Relaxed structures: CaPb2Br5Cl

In CaPb2Br5Cl, every Ca atom was replaced by Mg, Zn, Sr or Ba. Each began in the structure of CaPb2Br5Cl, and the atoms and the lattice relaxed within its symmetry.

CaPb2Br5Cl (Cm), relaxed in r2SCAN:
{"group": "Cm", "cell": {"a": 17.289, "b": 4.412, "c": 7.924, "beta": 90.22}, "sites": [["Br", "2a", 0.0135, 0.5, 0.763], ["Br", "2a", 0.155, 0, 0.4833], ["Br", "2a", 0.3372, 0.5, 0.9953], ["Br", "2a", 0.3433, 0.5, 0.5146], ["Br", "2a", 0.4865, 0, 0.2465], ["Ca", "2a", 0.005, 0, 0.0064], ["Cl", "2a", 0.1617, 0, 0.9902], ["Pb", "2a", 0.1852, 0.5, 0.73], ["Pb", "2a", 0.3126, 0, 0.2708]]}

CaPb2Br5Cl (Cm), relaxed in PBEsol:
{"group": "Cm", "cell": {"a": 17.08, "b": 4.363, "c": 7.799, "beta": 90.03}, "sites": [["Br", "2a", 0.0137, 0.5, 0.7636], ["Br", "2a", 0.154, 0, 0.4813], ["Br", "2a", 0.3372, 0.5, 0.993], ["Br", "2a", 0.343, 0.5, 0.5152], ["Br", "2a", 0.4856, 0, 0.2496], ["Ca", "2a", 0.0058, 0, 0.0085], ["Cl", "2a", 0.1633, 0, 0.991], ["Pb", "2a", 0.1868, 0.5, 0.7298], ["Pb", "2a", 0.3106, 0, 0.2681]]}

MgPb2Br5Cl (Cm), relaxed in PBEsol:
{"group": "Cm", "cell": {"a": 16.457, "b": 4.139, "c": 8.009, "beta": 91.7}, "sites": [["Br", "2a", 0.0076, 0.5, 0.2239], ["Br", "2a", 0.1493, 0, 0.5127], ["Br", "2a", 0.3427, 0.5, 0.0105], ["Br", "2a", 0.3516, 0.5, 0.484], ["Br", "2a", 0.4931, 0, 0.7755], ["Cl", "2a", 0.153, 0, 0.0006], ["Mg", "2a", 0.0039, 0, 0.9991], ["Pb", "2a", 0.1854, 0.5, 0.265], ["Pb", "2a", 0.3135, 0, 0.7287]]}

ZnPb2Br5Cl (Cm), unstable to distortion according to a learned potential, relaxed in PBEsol:
{"group": "Cm", "cell": {"a": 16.157, "b": 4.077, "c": 8.101, "beta": 91.81}, "sites": [["Br", "2a", 0.0057, 0.5, 0.2182], ["Br", "2a", 0.1466, 0, 0.5105], ["Br", "2a", 0.345, 0.5, 0.0106], ["Br", "2a", 0.355, 0.5, 0.4855], ["Br", "2a", 0.4953, 0, 0.7833], ["Cl", "2a", 0.1502, 0, 0.9997], ["Pb", "2a", 0.185, 0.5, 0.2648], ["Pb", "2a", 0.314, 0, 0.7277], ["Zn", "2a", 0.0031, 0, 0.9996]]}

SrPb2Br5Cl (Cm), relaxed in PBEsol:
{"group": "Cm", "cell": {"a": 17.412, "b": 4.541, "c": 7.644, "beta": 93.07}, "sites": [["Br", "2a", 0.018, 0.5, 0.7704], ["Br", "2a", 0.1523, 0, 0.4634], ["Br", "2a", 0.335, 0.5, 0.5114], ["Br", "2a", 0.3363, 0.5, 0.9953], ["Br", "2a", 0.4794, 0, 0.279], ["Cl", "2a", 0.1728, 0, 0.9719], ["Pb", "2a", 0.1861, 0.5, 0.7156], ["Pb", "2a", 0.3082, 0, 0.2603], ["Sr", "2a", 0.0118, 0, 0.0328]]}

BaPb2Br5Cl (Cm), relaxed in PBEsol:
{"group": "Cm", "cell": {"a": 17.706, "b": 4.753, "c": 7.527, "beta": 96.56}, "sites": [["Ba", "2a", 0.0214, 0, 0.0678], ["Br", "2a", 0.0244, 0.5, 0.7896], ["Br", "2a", 0.1494, 0, 0.4392], ["Br", "2a", 0.3253, 0.5, 0.5021], ["Br", "2a", 0.3347, 0.5, 0.9981], ["Br", "2a", 0.4722, 0, 0.3072], ["Cl", "2a", 0.1804, 0, 0.9399], ["Pb", "2a", 0.1856, 0.5, 0.7049], ["Pb", "2a", 0.3066, 0, 0.2513]]}

SrPb2Br5Cl (Cm), held on the lattice of CaPb2Br5Cl, relaxed in r2SCAN:
{"group": "Cm", "cell": {"a": 17.29, "b": 4.412, "c": 7.925, "beta": 90.21}, "sites": [["Br", "2a", 0.0146, 0.5, 0.7537], ["Br", "2a", 0.1526, 0, 0.472], ["Br", "2a", 0.3334, 0.5, 0.0004], ["Br", "2a", 0.3418, 0.5, 0.5187], ["Br", "2a", 0.4835, 0, 0.2703], ["Cl", "2a", 0.1703, 0, 0.9775], ["Pb", "2a", 0.1865, 0.5, 0.72], ["Pb", "2a", 0.3101, 0, 0.2717], ["Sr", "2a", 0.0073, 0, 0.0157]]}

SrPb2Br5Cl (Cm), held on the lattice of CaPb2Br5Cl, relaxed in PBEsol:
{"group": "Cm", "cell": {"a": 17.079, "b": 4.363, "c": 7.799, "beta": 90.04}, "sites": [["Br", "2a", 0.0144, 0.5, 0.7554], ["Br", "2a", 0.1512, 0, 0.4696], ["Br", "2a", 0.3338, 0.5, 0.9968], ["Br", "2a", 0.3417, 0.5, 0.5181], ["Br", "2a", 0.4828, 0, 0.275], ["Cl", "2a", 0.1719, 0, 0.978], ["Pb", "2a", 0.1873, 0.5, 0.7193], ["Pb", "2a", 0.3085, 0, 0.2683], ["Sr", "2a", 0.0084, 0, 0.0194]]}
